Relaxed structures: In2GaBAs4

In In2GaBAs4, every As atom was replaced by N, P or Sb. Each began in the structure of In2GaBAs4, and the atoms and the lattice relaxed within its symmetry.

In2GaBAs4 (I-42m), relaxed in MS1 (VASP):
{"group": "I-42m", "cell": {"a": 5.646, "c": 11.516}, "sites": [["As", "8i", 0.2194, 0.2194, 0.6056], ["B", "2b", 0, 0, 0.5], ["Ga", "2a", 0, 0, 0], ["In", "4d", 0, 0.5, 0.25]]}

In2GaBAs4 (I-42m), relaxed in r2SCAN+SOC (our DFT code):
{"group": "I-42m", "cell": {"a": 5.627, "c": 11.497}, "sites": [["As", "8i", 0.2204, 0.2204, 0.6055], ["B", "2b", 0, 0, 0.5], ["Ga", "2a", 0, 0, 0], ["In", "4d", 0, 0.5, 0.25]]}

In2GaBAs4 (I-42m), relaxed in PBEsol0 (our DFT code):
{"group": "I-42m", "cell": {"a": 5.57, "c": 11.373}, "sites": [["As", "8i", 0.2203, 0.2203, 0.6056], ["B", "2b", 0, 0, 0.5], ["Ga", "2a", 0, 0, 0], ["In", "4d", 0, 0.5, 0.25]]}

In2GaBAs4 (I-42m), relaxed in HSE06 (VASP):
{"group": "I-42m", "cell": {"a": 5.623, "c": 11.476}, "sites": [["As", "8i", 0.2197, 0.2197, 0.6056], ["B", "2b", 0, 0, 0.5], ["Ga", "2a", 0, 0, 0], ["In", "4d", 0, 0.5, 0.25]]}

In2GaBN4 (I-42m), relaxed in r2SCAN (our DFT code):
{"group": "I-42m", "cell": {"a": 4.472, "c": 9.242}, "sites": [["B", "2b", 0, 0, 0.5], ["Ga", "2a", 0, 0, 0], ["In", "4d", 0, 0.5, 0.25], ["N", "8i", 0.2144, 0.2144, 0.5974]]}

In2GaBN4 (I-42m), relaxed in PBEsol (our DFT code):
{"group": "I-42m", "cell": {"a": 4.463, "c": 9.219}, "sites": [["B", "2b", 0, 0, 0.5], ["Ga", "2a", 0, 0, 0], ["In", "4d", 0, 0.5, 0.25], ["N", "8i", 0.2135, 0.2135, 0.5971]]}

In2GaBN4 (I-42m), relaxed in MS1 (VASP):
{"group": "I-42m", "cell": {"a": 4.478, "c": 9.297}, "sites": [["B", "2b", 0, 0, 0.5], ["Ga", "2a", 0, 0, 0], ["In", "4d", 0, 0.5, 0.25], ["N", "8i", 0.2139, 0.2139, 0.5967]]}

In2GaBN4 (I-42m), relaxed in r2SCAN+SOC (our DFT code):
{"group": "I-42m", "cell": {"a": 4.471, "c": 9.241}, "sites": [["B", "2b", 0, 0, 0.5], ["Ga", "2a", 0, 0, 0], ["In", "4d", 0, 0.5, 0.25], ["N", "8i", 0.2144, 0.2144, 0.5974]]}

In2GaBN4 (I-42m), relaxed in PBEsol0 (our DFT code):
{"group": "I-42m", "cell": {"a": 4.433, "c": 9.134}, "sites": [["B", "2b", 0, 0, 0.5], ["Ga", "2a", 0, 0, 0], ["In", "4d", 0, 0.5, 0.25], ["N", "8i", 0.2149, 0.2149, 0.5979]]}

In2GaBN4 (I-42m), relaxed in HSE06 (VASP):
{"group": "I-42m", "cell": {"a": 4.467, "c": 9.198}, "sites": [["B", "2b", 0, 0, 0.5], ["Ga", "2a", 0, 0, 0], ["In", "4d", 0, 0.5, 0.25], ["N", "8i", 0.2142, 0.2142, 0.5978]]}

In2GaBP4 (I-42m), relaxed in r2SCAN (our DFT code):
{"group": "I-42m", "cell": {"a": 5.403, "c": 11.086}, "sites": [["B", "2b", 0, 0, 0.5], ["Ga", "2a", 0, 0, 0], ["In", "4d", 0, 0.5, 0.25], ["P", "8i", 0.2189, 0.2189, 0.6042]]}

In2GaBP4 (I-42m), relaxed in PBEsol (our DFT code):
{"group": "I-42m", "cell": {"a": 5.379, "c": 11.025}, "sites": [["B", "2b", 0, 0, 0.5], ["Ga", "2a", 0, 0, 0], ["In", "4d", 0, 0.5, 0.25], ["P", "8i", 0.218, 0.218, 0.6038]]}

In2GaBP4 (I-42m), relaxed in MS1 (VASP):
{"group": "I-42m", "cell": {"a": 5.416, "c": 11.107}, "sites": [["B", "2b", 0, 0, 0.5], ["Ga", "2a", 0, 0, 0], ["In", "4d", 0, 0.5, 0.25], ["P", "8i", 0.2178, 0.2178, 0.6042]]}

In2GaBP4 (I-42m), relaxed in r2SCAN+SOC (our DFT code):
{"group": "I-42m", "cell": {"a": 5.403, "c": 11.083}, "sites": [["B", "2b", 0, 0, 0.5], ["Ga", "2a", 0, 0, 0], ["In", "4d", 0, 0.5, 0.25], ["P", "8i", 0.2189, 0.2189, 0.6042]]}

In2GaBP4 (I-42m), relaxed in PBEsol0 (our DFT code):
{"group": "I-42m", "cell": {"a": 5.355, "c": 10.976}, "sites": [["B", "2b", 0, 0, 0.5], ["Ga", "2a", 0, 0, 0], ["In", "4d", 0, 0.5, 0.25], ["P", "8i", 0.2188, 0.2188, 0.6043]]}

In2GaBP4 (I-42m), relaxed in HSE06 (VASP):
{"group": "I-42m", "cell": {"a": 5.397, "c": 11.056}, "sites": [["B", "2b", 0, 0, 0.5], ["Ga", "2a", 0, 0, 0], ["In", "4d", 0, 0.5, 0.25], ["P", "8i", 0.2181, 0.2181, 0.6042]]}

In2GaBSb4 (I-42m), relaxed in PBEsol (our DFT code):
{"group": "I-42m", "cell": {"a": 6.061, "c": 12.305}, "sites": [["B", "2b", 0, 0, 0.5], ["Ga", "2a", 0, 0, 0], ["In", "4d", 0, 0.5, 0.25], ["Sb", "8i", 0.2214, 0.2214, 0.6073]]}

In2GaBSb4 (I-42m), relaxed in MS1 (VASP):
{"group": "I-42m", "cell": {"a": 6.097, "c": 12.367}, "sites": [["B", "2b", 0, 0, 0.5], ["Ga", "2a", 0, 0, 0], ["In", "4d", 0, 0.5, 0.25], ["Sb", "8i", 0.2221, 0.2221, 0.6078]]}

In2GaBSb4 (I-42m), relaxed in r2SCAN+SOC (our DFT code):
{"group": "I-42m", "cell": {"a": 6.094, "c": 12.381}, "sites": [["B", "2b", 0, 0, 0.5], ["Ga", "2a", 0, 0, 0], ["In", "4d", 0, 0.5, 0.25], ["Sb", "8i", 0.2223, 0.2223, 0.6077]]}

In2GaBSb4 (I-42m), relaxed in PBEsol0 (our DFT code):
{"group": "I-42m", "cell": {"a": 6.013, "c": 12.214}, "sites": [["B", "2b", 0, 0, 0.5], ["Ga", "2a", 0, 0, 0], ["In", "4d", 0, 0.5, 0.25], ["Sb", "8i", 0.2223, 0.2223, 0.6078]]}

In2GaBSb4 (I-42m), relaxed in HSE06 (VASP):
{"group": "I-42m", "cell": {"a": 6.077, "c": 12.339}, "sites": [["B", "2b", 0, 0, 0.5], ["Ga", "2a", 0, 0, 0], ["In", "4d", 0, 0.5, 0.25], ["Sb", "8i", 0.2217, 0.2217, 0.6079]]}

In2GaBP4 (I-42m), held on the lattice of In2GaBAs4, relaxed in r2SCAN (our DFT code):
{"group": "I-42m", "cell": {"a": 5.628, "c": 11.5}, "sites": [["B", "2b", 0, 0, 0.5], ["Ga", "2a", 0, 0, 0], ["In", "4d", 0, 0.5, 0.25], ["P", "8i", 0.2174, 0.2174, 0.6051]]}

In2GaBP4 (I-42m), held on the lattice of In2GaBAs4, relaxed in PBEsol (our DFT code):
{"group": "I-42m", "cell": {"a": 5.609, "c": 11.45}, "sites": [["B", "2b", 0, 0, 0.5], ["Ga", "2a", 0, 0, 0], ["In", "4d", 0, 0.5, 0.25], ["P", "8i", 0.2161, 0.2161, 0.6047]]}

In2GaBP4 (I-42m), held on the lattice of In2GaBAs4, relaxed in MS1 (VASP):
{"group": "I-42m", "cell": {"a": 5.646, "c": 11.516}, "sites": [["B", "2b", 0, 0, 0.5], ["Ga", "2a", 0, 0, 0], ["In", "4d", 0, 0.5, 0.25], ["P", "8i", 0.2161, 0.2161, 0.6051]]}

In2GaBP4 (I-42m), held on the lattice of In2GaBAs4, relaxed in r2SCAN+SOC (our DFT code):
{"group": "I-42m", "cell": {"a": 5.627, "c": 11.497}, "sites": [["B", "2b", 0, 0, 0.5], ["Ga", "2a", 0, 0, 0], ["In", "4d", 0, 0.5, 0.25], ["P", "8i", 0.2175, 0.2175, 0.6051]]}

In2GaBP4 (I-42m), held on the lattice of In2GaBAs4, relaxed in PBEsol0 (our DFT code):
{"group": "I-42m", "cell": {"a": 5.57, "c": 11.373}, "sites": [["B", "2b", 0, 0, 0.5], ["Ga", "2a", 0, 0, 0], ["In", "4d", 0, 0.5, 0.25], ["P", "8i", 0.2178, 0.2178, 0.6053]]}

In2GaBP4 (I-42m), held on the lattice of In2GaBAs4, relaxed in HSE06 (VASP):
{"group": "I-42m", "cell": {"a": 5.623, "c": 11.476}, "sites": [["B", "2b", 0, 0, 0.5], ["Ga", "2a", 0, 0, 0], ["In", "4d", 0, 0.5, 0.25], ["P", "8i", 0.2168, 0.2168, 0.6051]]}
